Relaxed structures: Zn2Si2P3As

In Zn2Si2P3As, every As atom was replaced by Sb or Bi. Each began in the structure of Zn2Si2P3As, and the atoms and the lattice relaxed within its symmetry.

Zn2Si2P3As (C2), relaxed in HSE06:
{"group": "C2", "cell": {"a": 11.875, "b": 5.448, "c": 5.47, "beta": 117.06}, "sites": [["As", "2a", 0, 0.2724, 0], ["P", "2b", 0, 0.7396, 0.5], ["P", "4c", 0.2498, 0.7597, 0.271], ["Si", "4c", 0.1269, 0.5135, 0.3822], ["Zn", "4c", 0.1286, 0.0001, 0.8703]]}

Zn2Si2P3Bi (C2), relaxed in PBEsol:
{"group": "C2", "cell": {"a": 12.116, "b": 5.528, "c": 5.604, "beta": 116.43}, "sites": [["Bi", "2a", 0, 0.2506, 0], ["P", "2b", 0, 0.7511, 0.5], ["P", "4c", 0.2491, 0.7672, 0.268], ["Si", "4c", 0.1311, 0.5308, 0.3989], ["Zn", "4c", 0.1403, 0.9805, 0.8563]]}

Zn2Si2P3Bi (C2), relaxed in r2SCAN:
{"group": "C2", "cell": {"a": 12.158, "b": 5.557, "c": 5.632, "beta": 116.47}, "sites": [["Bi", "2a", 0, 0.2538, 0], ["P", "2b", 0, 0.7486, 0.5], ["P", "4c", 0.2492, 0.7662, 0.27], ["Si", "4c", 0.1314, 0.5303, 0.3995], ["Zn", "4c", 0.1391, 0.9816, 0.857]]}

Zn2Si2P3Sb (C2), held on the lattice of Zn2Si2P3As, relaxed in HSE06:
{"group": "C2", "cell": {"a": 11.875, "b": 5.448, "c": 5.47, "beta": 117.06}, "sites": [["P", "2b", 0, 0.7447, 0.5], ["P", "4c", 0.2495, 0.7624, 0.2699], ["Sb", "2a", 0, 0.2618, 0], ["Si", "4c", 0.1309, 0.526, 0.3971], ["Zn", "4c", 0.1353, 0.9877, 0.8622]]}

Zn2Si2P3Sb (C2), held on the lattice of Zn2Si2P3As, relaxed in PBEsol:
{"group": "C2", "cell": {"a": 11.838, "b": 5.4, "c": 5.42, "beta": 116.91}, "sites": [["P", "2b", 0, 0.7494, 0.5], ["P", "4c", 0.2495, 0.763, 0.2651], ["Sb", "2a", 0, 0.256, 0], ["Si", "4c", 0.1307, 0.5268, 0.3967], ["Zn", "4c", 0.1361, 0.9869, 0.8612]]}

Zn2Si2P3Sb (C2), held on the lattice of Zn2Si2P3As, relaxed in r2SCAN:
{"group": "C2", "cell": {"a": 11.867, "b": 5.424, "c": 5.443, "beta": 116.97}, "sites": [["P", "2b", 0, 0.7472, 0.5], ["P", "4c", 0.2496, 0.7623, 0.2669], ["Sb", "2a", 0, 0.2589, 0], ["Si", "4c", 0.1309, 0.5265, 0.3972], ["Zn", "4c", 0.1354, 0.9875, 0.8617]]}
